Relaxed structures: ZrSiO4

One point defect at a time was put into ZrSiO4: Si vacancy; Zr vacancy; Si-on-Zr antisite. The perfect cell has 36 atoms. Its lattice was held, and the atoms relaxed.

A neutral Si vacancy in ZrSiO4 (I41/amd), 36-atom cell, spin-polarized, relaxed in PBEsol (VASP):
{"group": "I-4m2", "cell": {"a": 6.618, "c": 17.959}, "sites": [["O", "8i", 0, 0.183, 0.5646], ["O", "8i", 0, 0.1842, 0.8938], ["O", "8i", 0, 0.1855, 0.2267], ["O", "8i", 0, 0.3152, 0.6895], ["O", "8i", 0, 0.3153, 0.0226], ["O", "8i", 0, 0.3162, 0.3567], ["Si", "2d", 0, 0.5, 0.75], ["Si", "4e", 0, 0, 0.167], ["Si", "4f", 0, 0.5, 0.0828], ["Zr", "2a", 0, 0, 0], ["Zr", "2c", 0, 0.5, 0.25], ["Zr", "4e", 0, 0, 0.336], ["Zr", "4f", 0, 0.5, 0.5818]]}

A neutral Zr vacancy in ZrSiO4 (I41/amd), 36-atom cell, spin-polarized, relaxed in PBEsol (VASP):
{"group": "I-4m2", "cell": {"a": 6.618, "c": 17.959}, "sites": [["O", "8i", 0, 0.1825, 0.5614], ["O", "8i", 0, 0.1849, 0.2274], ["O", "8i", 0, 0.1983, 0.8848], ["O", "8i", 0, 0.3129, 0.6912], ["O", "8i", 0, 0.3154, 0.3542], ["O", "8i", 0, 0.3319, 0.0207], ["Si", "2b", 0, 0, 0.5], ["Si", "2d", 0, 0.5, 0.75], ["Si", "4e", 0, 0, 0.1665], ["Si", "4f", 0, 0.5, 0.0869], ["Zr", "2c", 0, 0.5, 0.25], ["Zr", "4e", 0, 0, 0.3334], ["Zr", "4f", 0, 0.5, 0.5838]]}

A neutral Si-on-Zr antisite in ZrSiO4 (I41/amd), 36-atom cell, relaxed in PBEsol (VASP):
36
Lattice="0 6.618 0 6.618 0 0 -3.309 3.309 -8.9796" pbc="T T T"
O -1.207 3.301 -8.65
O 1.24 3.247 -8.54
O -1.219 6.678 -7.92
O 1.22 6.696 -7.868
Si -0.083 3.309 -7.493
Zr 3.319 6.571 -7.479
O 3.224 8.928 -7.333
O 3.233 4.741 -6.808
O -0.003 4.55 -6.431
O -0.02 8.725 -6.388
Si 3.272 3.366 -6.017
Zr -0.008 6.644 -5.977
O 4.526 6.784 -5.625
O 2.062 6.777 -5.493
O 4.52 3.214 -4.974
O 2.074 3.211 -4.904
Zr -0.02 3.294 -4.491
Si 3.35 6.664 -4.491
O -0.103 5.389 -4.078
O -0.101 7.835 -4.009
O 3.463 5.377 -3.489
O 3.469 7.84 -3.358
Zr 3.329 3.307 -3.005
Si 0.052 6.586 -2.965
O 1.236 3.312 -2.551
O 5.411 3.295 -2.594
O 1.426 6.547 -2.174
O 5.613 6.538 -1.649
Si -0.005 3.231 -1.489
Zr 3.257 6.633 -1.503
O 3.364 2.095 -1.062
O 3.382 4.534 -1.114
O -0.067 4.555 -0.443
O -0.013 2.107 -0.332
Si 3.328 3.333 -0.001
Si 6.087 6.092 -0.001
